Crystal record: InHgO (P4/mmm)

This crystal was modelled from InCuO (Cmme; itself made from Cu2O by substitution) by replacing Cu by Li, then replacing Li by Hg.

VASP relaxed the cell in PBEsol, with PBE PAW potentials (O, In_d, Hg), a 520 eV cutoff, Gaussian smearing of 0.1 eV. A copy was also relaxed with r2SCAN (VASP) and AM05 (Quantum ESPRESSO).

Computing times, on virtual CPUs of a shared server
Method | k-points | One run
PBEsol (VASP) | 11×11×8 | not given
AM05 (Quantum ESPRESSO) | 11×11×8 | 1.9 min on 1 CPU
r2SCAN (VASP) | 11×11×8 | not given
One run is the wall time to compute the 3-atom cell from scratch, at fixed geometry with those k-points, plus any analysis of its bands, orbitals and charges, which differs between methods.

A machine-learned potential finds that this structure, once disturbed, distorts and gains at least 351 meV per atom. The density of states is a broadened average over interpolated bands, and can be 20% or more from the value at the Fermi level itself. The Fermi velocity is from interpolated bands, which at times puts it 10 to 20% too low.

The crystal is tetragonal, P4/mmm (No. 123), with a = 3.412 Å, c = 4.865 Å. Its sites are O 1a (0, 0, 0); Hg 1c (1/2, 1/2, 0); In 1b (0, 0, 1/2).

Property | Method and value
Formation energy (eV/atom) | PBEsol gives −0.150, r2SCAN gives −0.143, AM05 gives −0.082
Volume per atom (Å³) | PBEsol gives 18.88, r2SCAN gives 19.42, AM05 gives 18.94
Density of states at E_F (states/eV per atom) | PBEsol gives 0.40, r2SCAN gives 0.34, AM05 gives 0.40
Highest phonon at Γ (cm⁻¹) | PBEsol gives 228
Mean Fermi velocity (10⁵ m/s) | PBEsol gives 7.1, r2SCAN gives 7.9, AM05 gives 7.1

It has no band gap in PBEsol. Local-orbital LDA in the program SIESTA disagrees on the formation energy, giving −0.350 eV/atom. The machine-learned potential MACE-MPA-0 has no result, as it relaxes the crystal to another structure.

At 0 K, PBEsol finds it unstable, with imaginary vibration at the zone centre (down to 118i cm⁻¹).